Computed properties of Ba2PbTiO6 (P4mm)

This crystal was derived from Ba2ZrTiO6 (Pm; itself made from BaTiO3 by substitution) by replacing Zr by Pb.

How was it computed?
Structure relaxed by PBE in the program VASP. Also run on that structure: the hybrid PBE0 (VASP). Relaxed separately: local-orbital PBE+U (SIESTA; U = 3 eV on Ti 3d).

Computing times, on virtual CPUs of a shared server
Method | k-points | One run
PBE (VASP) | 6×4×4 | not given
PBE+U (SIESTA) | 6×4×4 | 89 s on 4 CPUs
r2SCAN (VASP) | 6×4×4 | not given
PBE0 (VASP) | 3×2×2 | not given
One run is the wall time to compute the 10-atom cell from scratch, at fixed geometry with those k-points, plus any analysis of its bands, orbitals and charges, which differs between methods.

Spin-orbit coupling is left out of the properties listed below, though the crystal holds Pb.

What does the calculation predict?
Property | Method and value
Band gap (eV) | PBE gives 0.78, PBE0 gives 2.82, PBE+U gives 0.55
Formation energy (eV/atom) | PBE gives −2.382
Volume per atom (Å³) | PBE gives 15.03, PBE+U gives 15.16
Bulk modulus (GPa) | PBE gives 105
Harmonic-mean electron mass (m_e) | PBE gives 0.469, PBE+U gives 0.438
Shear modulus (GPa) | PBE gives 65

In PBE the gap is indirect; the valence edge is mainly O p; the conduction edge is mainly O p, Pb s and Ti d. LDA in the program ABINIT disagrees on the volume per atom, giving 13.84 Å³.

What is known of its stability?
At 0 K, PBE finds no imaginary vibration at the zone centre, though the machine-learned potential MACE-MPA-0 finds a vibration that is very soft or unstable.

Where are the atoms?
The crystal is tetragonal (P4mm). Its primitive cell in extended XYZ format, in Å:
10
Lattice="4.3658 0 0.009 0 5.8678 0 -0.0121 0 5.8678" pbc="T T T"
O 2.089 1.387 1.585
O 4.157 0 2.976
O 2.089 4.481 1.585
O 2.084 4.481 4.359
O 4.344 2.934 0.043
O 2.084 1.387 4.359
Ti 2.368 0 2.973
Pb 2.18 2.934 0.038
Ba 0.072 0 0.034
Ba 0.066 2.934 2.968